Relaxed structures: BeO

The amount of Li in strained BeO was varied, by putting it in place of one Be atom in cells of 48, 32 and 16 atoms. In each cell the atoms and the lattice normal to the strained plane relaxed.

Li substituting for Be in BeO (P63mc), under +2.4% of biaxial strain in the (0001) plane, 4.17% Li, relaxed in PBE (VASP):
{"group": "R3", "cell": {"a": 9.625, "c": 13.138}, "sites": [["Be", "3a", 0, 0, 0.3315], ["Be", "3a", 0, 0, 0.6673], ["Be", "9b", 0.0001, 0.1695, 0.1664], ["Be", "9b", 0.0001, 0.667, 0.8344], ["Be", "9b", 0.0003, 0.1659, 0.5], ["Be", "9b", 0.0004, 0.5019, 0.0009], ["Be", "9b", 0.0016, 0.4984, 0.3344], ["Be", "9b", 0.1653, 0.3355, 0.0016], ["Be", "9b", 0.1663, 0.0002, 0.834], ["Li", "3a", 0, 0, 0.009], ["O", "3a", 0, 0, 0.2032], ["O", "3a", 0, 0, 0.54], ["O", "3a", 0, 0, 0.8627], ["O", "9b", 0, 0.1866, 0.0434], ["O", "9b", 0.0006, 0.4999, 0.2065], ["O", "9b", 0.0009, 0.5009, 0.5408], ["O", "9b", 0.0011, 0.6668, 0.7072], ["O", "9b", 0.0029, 0.1651, 0.3729], ["O", "9b", 0.1665, 0.003, 0.7057], ["O", "9b", 0.1666, 0.8317, 0.2074]]}

Li substituting for Be in BeO (P63mc), under +2.4% of biaxial strain in the (0001) plane, 6.25% Li, spin-polarized, relaxed in PBE (VASP):
32
Lattice="0 4.8144 4.3939 0 -4.8109 4.3901 5.5572 0.0018 4.392" pbc="T T T"
Be 0.004 -1.603 2.199
Be 1.39 0.797 2.186
O 2.619 -1.703 3.814
O 0.16 3.109 3.816
O 1.416 0.777 3.855
Li 4.168 -0.802 4.276
Be 1.392 -0.812 4.381
Be 0.036 1.6 4.379
Be 2.794 1.621 4.377
O 2.762 -3.2 6.049
O 1.399 -0.797 6.051
O 0.016 1.613 6.051
O 2.781 1.595 6.051
O 5.555 1.595 6.051
O 1.38 4.015 6.053
O 4.168 -0.802 6.216
Be 0.025 -1.618 6.588
Be 2.775 -1.602 6.59
Be 1.389 0.799 6.578
Be 4.168 0.807 6.591
Be 2.754 3.194 6.59
O 4.168 -3.824 8.201
O 1.363 0.779 8.247
O 2.788 -1.571 8.275
O 5.548 -1.571 8.275
O 4.168 0.823 8.278
Be 5.541 -3.19 8.767
Be 1.387 -0.811 8.773
Be 4.168 -0.78 8.8
Be 2.742 1.602 8.771
O 4.168 -0.794 10.493
Be 4.168 0.84 10.978

Li substituting for Be in BeO (P63mc), under +2.4% of biaxial strain in the (0001) plane, 12.5% Li, spin-polarized, relaxed in PBE (VASP):
16
Lattice="-1.3793 2.4121 4.4571 1.3993 -2.4005 4.4571 5.5572 0 0.0126" pbc="T T T"
O 1.405 -0.808 1.666
O 4.169 -0.801 1.842
Be 1.372 0.792 2.202
Be 4.189 0.797 2.243
O 1.268 0.732 3.834
O 2.786 -1.6 3.938
O 5.579 -1.467 3.893
O 4.298 0.752 3.893
Be 1.394 -0.79 4.458
Be 4.188 -0.791 4.468
Be 0.012 1.603 4.458
Li 2.768 1.598 4.457
O 1.402 -0.779 6.123
O 4.183 -0.794 6.172
Be 1.41 0.814 6.699
Be 4.184 0.829 6.701
